Relaxed structures from a DFT study of Zn on Be's site in BeO (P63mc)

They can include metastable forms, forms that only their symmetry keeps from distorting, and reference structures, such as a clean host or a free molecule. Many lattices were held, and may come from another functional.

A supercell with the defect (35 Be, 36 O and 1 Zn atoms, charge -2), relaxed in r2SCAN:
72
Lattice="8.0785 0 0 4.0393 6.9962 0 0 0 8.7474" pbc="T T T"
Be 5.387 1.538 0.001
Zn 8.223 1.474 0.017
Be 4.042 3.887 0.001
Be 6.749 3.897 0.001
Be 9.409 3.876 0.001
Be 10.774 6.24 0.001
Be 1.193 0.868 1.742
O 5.401 1.55 1.672
O 2.732 1.558 1.655
O 4.043 3.886 1.65
O 6.745 3.878 1.672
O 9.419 3.89 1.675
O 5.404 6.186 1.655
O 8.087 6.216 1.661
O 10.767 6.225 1.675
Be 4.027 0.776 2.193
Be 2.688 3.093 2.179
Be 5.398 3.104 2.189
Be 9.429 5.441 2.199
Be 4.052 5.456 2.179
Be 6.728 5.455 2.193
Be 6.697 0.764 2.309
Be 8.074 3.149 2.309
O 8.024 1.588 2.431
O 4.036 0.773 3.834
O 2.692 3.126 3.823
O 5.385 3.111 3.841
O 4.026 5.436 3.823
O 6.735 5.448 3.834
O 9.42 5.446 3.849
O 6.609 0.706 3.964
O 8.081 3.254 3.964
O 1.408 0.743 4.066
Be 8.103 1.542 4.082
Be 5.351 1.549 4.413
Be 2.697 1.555 4.362
Be 4.036 3.89 4.367
Be 6.721 3.922 4.413
Be 9.438 3.916 4.41
Be 5.389 6.217 4.362
Be 8.069 6.226 4.382
Be 10.754 6.195 4.41
O 2.777 1.622 5.972
O 5.363 1.577 6.03
O 4.042 3.887 6.022
O 6.703 3.897 6.03
O 9.457 3.907 6.031
O 5.371 6.115 5.972
O 8.075 6.222 6.042
O 10.772 6.183 6.031
O 8.069 1.562 6.077
Be 1.399 0.749 6.355
Be 6.727 0.78 6.517
Be 8.075 3.115 6.517
Be 4.031 0.796 6.591
Be 2.705 3.113 6.557
Be 5.384 3.112 6.57
Be 4.044 5.432 6.557
Be 6.713 5.442 6.591
Be 9.43 5.44 6.595
O 1.729 0.558 7.846
O 6.555 0.69 8.103
O 8.067 3.309 8.103
O 4.078 0.784 8.239
O 2.701 3.114 8.206
O 5.387 3.11 8.225
O 4.041 5.435 8.206
O 6.747 5.407 8.239
O 9.439 5.435 8.239
Be 2.667 1.522 8.703
Be 8.084 6.217 8.746
Be 5.403 6.26 8.703

A supercell with the defect (95 Be, 96 O and 1 Zn atoms, charge -2), relaxed in r2SCAN:
192
Lattice="10.7714 0 0 5.3857 9.3283 0 0 0 13.1211" pbc="T T T"
Zn 10.894 1.482 0.031
Be 5.396 1.552 0.009
Be 6.736 3.884 0
Be 8.085 6.211 0.009
Be 13.468 6.216 0.002
O 2.732 1.556 1.643
O 6.75 8.515 1.645
O 8.077 1.548 1.66
O 5.394 1.557 1.663
O 4.039 3.887 1.65
O 6.736 3.884 1.656
O 9.43 3.89 1.661
O 12.112 3.892 1.669
O 5.385 6.218 1.65
O 8.081 6.209 1.663
O 10.773 6.217 1.657
O 13.468 6.216 1.657
O 9.431 8.547 1.653
O 12.119 8.549 1.657
O 14.803 8.552 1.669
Be 1.193 0.865 1.755
Be 4.022 0.777 2.193
Be 6.729 0.78 2.193
Be 2.68 3.084 2.187
Be 5.384 3.107 2.184
Be 8.094 3.1 2.192
Be 4.042 5.44 2.182
Be 6.734 5.444 2.184
Be 9.421 5.442 2.193
Be 12.123 5.439 2.193
Be 5.401 7.797 2.188
Be 8.07 7.788 2.193
Be 10.769 7.775 2.185
Be 13.469 7.77 2.193
Be 9.385 0.761 2.304
Be 10.766 3.153 2.305
O 10.707 1.592 2.431
O 4.05 0.776 3.849
O 6.706 0.776 3.849
O 5.385 3.112 3.839
O 4.041 5.441 3.838
O 6.73 5.441 3.84
O 9.412 5.464 3.849
O 12.128 5.466 3.849
O 8.084 7.765 3.849
O 10.769 7.775 3.841
O 13.448 7.752 3.849
O 2.691 3.115 3.851
O 8.081 3.108 3.854
O 5.379 7.773 3.851
O 9.291 0.697 3.965
O 10.774 3.266 3.966
O 1.411 0.74 4.054
Be 10.797 1.539 4.07
Be 2.681 1.539 4.397
Be 8.048 1.545 4.421
Be 5.374 1.552 4.371
Be 4.034 3.883 4.367
Be 6.733 3.886 4.369
Be 9.418 3.917 4.421
Be 12.129 3.916 4.417
Be 5.385 6.224 4.367
Be 8.075 6.23 4.371
Be 10.769 6.223 4.373
Be 13.463 6.219 4.374
Be 12.112 8.549 4.373
Be 14.79 8.526 4.417
Be 6.739 8.569 4.397
Be 9.416 8.555 4.369
O 5.388 1.558 6.027
O 4.048 3.893 6.022
O 6.726 3.89 6.025
O 5.384 6.207 6.022
O 8.076 6.214 6.027
O 10.77 6.221 6.03
O 13.465 6.217 6.032
O 9.427 8.549 6.024
O 12.115 8.549 6.03
O 2.724 1.574 6.067
O 8.052 1.565 6.061
O 10.752 1.565 6.084
O 9.402 3.903 6.062
O 12.136 3.904 6.059
O 6.73 8.514 6.067
O 14.804 8.526 6.059
Be 1.325 0.79 6.504
Be 9.441 0.79 6.544
Be 10.769 3.089 6.544
Be 4.043 0.779 6.558
Be 6.726 0.778 6.568
Be 2.703 3.117 6.562
Be 5.385 3.11 6.555
Be 8.07 3.114 6.57
Be 4.041 5.44 6.556
Be 6.731 5.442 6.555
Be 9.422 5.446 6.568
Be 12.119 5.445 6.569
Be 5.385 7.761 6.561
Be 8.079 7.769 6.558
Be 10.769 7.775 6.561
Be 13.462 7.77 6.569
O 1.356 0.772 8.199
O 4.06 0.767 8.198
O 6.726 0.77 8.213
O 9.416 0.771 8.216
O 2.706 3.129 8.195
O 5.388 3.109 8.209
O 8.069 3.115 8.209
O 10.773 3.12 8.216
O 4.039 5.442 8.209
O 6.733 5.44 8.209
O 9.428 5.45 8.213
O 12.118 5.454 8.214
O 5.375 7.753 8.195
O 8.098 7.761 8.198
O 10.774 7.772 8.216
O 13.453 7.767 8.213
Be 2.711 1.563 8.692
Be 5.387 1.551 8.749
Be 8.074 1.555 8.732
Be 10.776 1.551 8.724
Be 4.042 3.889 8.746
Be 6.731 3.887 8.749
Be 9.422 3.889 8.732
Be 12.123 3.891 8.729
Be 5.385 6.214 8.746
Be 8.082 6.218 8.749
Be 6.733 8.53 8.692
Be 9.426 8.549 8.747
Be 14.809 8.543 8.729
Be 10.772 6.22 8.754
Be 13.464 6.218 8.752
Be 12.117 8.549 8.754
O 2.75 1.591 10.296
O 6.728 8.482 10.296
O 10.782 1.548 10.381
O 5.395 1.558 10.391
O 8.059 1.567 10.36
O 4.052 3.894 10.391
O 6.729 3.888 10.396
O 9.404 3.896 10.361
O 12.139 3.9 10.36
O 5.385 6.203 10.391
O 8.08 6.208 10.391
O 10.773 6.216 10.403
O 13.468 6.216 10.398
O 9.427 8.549 10.396
O 12.12 8.549 10.403
O 14.809 8.525 10.359
Be 1.432 0.728 10.782
Be 4.039 0.783 10.939
Be 6.734 0.782 10.939
Be 9.399 0.76 10.882
Be 2.699 3.106 10.905
Be 5.389 3.108 10.936
Be 8.081 3.108 10.923
Be 10.773 3.14 10.883
Be 4.044 5.439 10.937
Be 6.735 5.44 10.936
Be 9.421 5.438 10.939
Be 12.125 5.436 10.942
Be 5.391 7.77 10.905
Be 8.073 7.771 10.939
Be 10.772 7.773 10.942
Be 13.473 7.77 10.942
O 1.754 0.543 12.246
O 9.223 0.683 12.449
O 10.752 3.33 12.451
O 4.122 0.778 12.584
O 6.712 0.778 12.588
O 2.7 3.109 12.554
O 5.392 3.114 12.586
O 8.077 3.11 12.579
O 4.046 5.438 12.585
O 6.731 5.434 12.586
O 9.414 5.459 12.588
O 12.139 5.458 12.59
O 8.119 7.702 12.584
O 13.46 7.747 12.59
O 5.389 7.768 12.554
O 10.785 7.766 12.587
Be 2.692 1.523 13.078
Be 8.064 1.538 13.108
Be 4.034 3.877 13.116
Be 9.432 3.906 13.109
Be 12.104 3.872 13.116
Be 5.391 6.228 13.116
Be 10.777 6.213 13.119
Be 9.43 8.547 13.111
Be 12.125 8.548 13.119
Be 6.757 8.569 13.079
Be 14.816 8.569 13.115

A supercell with the defect (35 Be, 36 O and 1 Zn atoms, charge -2), relaxed in HSE06 with r2SCAN's correction to the forces for the k-mesh:
72
Lattice="8.0527 0 0 4.0263 6.9738 0 0 0 8.7199" pbc="T T T"
Zn 8.201 1.463 0
O 2.73 1.547 1.645
O 4.034 3.869 1.637
O 5.393 6.158 1.645
O 8.066 6.19 1.648
Be 1.198 0.858 1.73
O 5.389 1.54 1.658
O 6.728 3.86 1.658
O 9.393 3.872 1.662
O 10.736 6.2 1.662
Be 4.019 0.771 2.178
Be 2.681 3.081 2.164
Be 5.381 3.092 2.175
Be 4.04 5.436 2.164
Be 6.71 5.432 2.178
Be 9.399 5.421 2.185
Be 6.676 0.757 2.295
Be 8.051 3.138 2.295
O 8.005 1.576 2.411
O 4.025 0.769 3.814
O 2.683 3.115 3.803
O 5.367 3.099 3.821
O 4.012 5.416 3.803
O 6.715 5.428 3.814
O 9.389 5.427 3.829
O 6.589 0.703 3.941
O 8.054 3.24 3.941
O 1.403 0.739 4.044
Be 8.077 1.534 4.063
Be 2.694 1.548 4.338
Be 4.026 3.873 4.347
Be 5.374 6.19 4.338
Be 5.335 1.541 4.391
Be 6.7 3.905 4.391
Be 9.412 3.899 4.387
Be 8.047 6.201 4.362
Be 10.723 6.17 4.387
O 2.771 1.613 5.941
O 5.356 6.09 5.941
O 5.347 1.567 6.004
O 8.043 1.554 6.043
O 4.031 3.87 5.996
O 6.683 3.882 6.004
O 9.429 3.89 6.004
O 8.051 6.198 6.016
O 10.739 6.159 6.004
Be 1.395 0.744 6.312
Be 6.702 0.774 6.485
Be 2.695 3.101 6.53
Be 5.366 3.1 6.543
Be 8.048 3.106 6.485
Be 4.03 5.413 6.53
Be 4.015 0.791 6.564
Be 6.69 5.425 6.564
Be 9.398 5.422 6.567
O 1.723 0.555 7.802
O 6.53 0.686 8.069
O 8.04 3.299 8.069
O 4.061 0.78 8.206
O 2.691 3.102 8.173
O 5.369 3.099 8.192
O 4.027 5.416 8.173
O 6.723 5.391 8.206
O 9.408 5.416 8.205
Be 2.657 1.512 8.67
Be 5.369 1.53 8.714
Be 4.031 3.871 8.713
Be 6.727 3.882 8.714
Be 9.382 3.86 8.714
Be 5.386 6.24 8.671
Be 8.06 6.193 8.711
Be 10.742 6.215 8.714

A supercell with the defect (35 Be, 36 O and 1 Zn atoms, charge -2), relaxed in PBEsol with r2SCAN's correction to the forces for the k-mesh:
72
Lattice="8.0834 0 0 4.0417 7.0004 0 0 0 8.7516" pbc="T T T"
Zn 8.226 1.472 0.04
O 2.739 1.554 1.649
O 4.049 3.884 1.642
O 5.411 6.183 1.649
O 5.407 1.546 1.661
O 6.753 3.877 1.661
O 9.429 3.888 1.666
O 8.096 6.214 1.652
O 10.777 6.222 1.666
Be 1.211 0.856 1.778
Be 4.036 0.773 2.184
Be 2.69 3.096 2.171
Be 5.401 3.104 2.181
Be 9.435 5.442 2.191
Be 4.053 5.456 2.171
Be 6.737 5.451 2.184
Be 6.702 0.761 2.299
Be 8.081 3.148 2.299
O 8.034 1.583 2.434
O 4.04 0.771 3.826
O 2.694 3.127 3.816
O 5.388 3.111 3.833
O 4.028 5.437 3.816
O 6.74 5.449 3.826
O 9.425 5.447 3.841
O 1.416 0.738 4.034
O 6.609 0.702 3.956
O 8.085 3.258 3.956
Be 8.104 1.542 4.114
Be 2.706 1.553 4.35
Be 5.396 6.212 4.35
Be 5.354 1.547 4.405
Be 4.042 3.887 4.362
Be 6.725 3.921 4.405
Be 9.45 3.915 4.401
Be 8.079 6.224 4.377
Be 10.764 6.191 4.401
O 2.777 1.616 5.963
O 5.366 1.574 6.024
O 8.076 1.559 6.031
O 4.047 3.885 6.017
O 6.708 3.897 6.024
O 9.467 3.904 6.025
O 5.377 6.119 5.963
O 8.083 6.221 6.037
O 10.781 6.181 6.025
Be 1.398 0.748 6.341
Be 6.729 0.777 6.501
Be 8.08 3.117 6.501
Be 4.03 0.793 6.588
Be 2.705 3.113 6.554
Be 5.386 3.112 6.567
Be 4.045 5.434 6.554
Be 6.717 5.446 6.588
Be 9.435 5.442 6.592
O 1.714 0.566 7.846
O 6.561 0.69 8.089
O 8.071 3.307 8.089
O 4.075 0.784 8.236
O 2.703 3.115 8.203
O 5.389 3.111 8.221
O 4.043 5.435 8.203
O 6.747 5.413 8.236
O 9.444 5.436 8.236
Be 2.667 1.522 8.706
Be 5.395 1.537 8.745
Be 4.047 3.885 8.744
Be 6.754 3.891 8.745
Be 9.418 3.869 8.746
Be 8.091 6.217 8.742
Be 10.787 6.241 8.746
Be 5.403 6.261 8.706
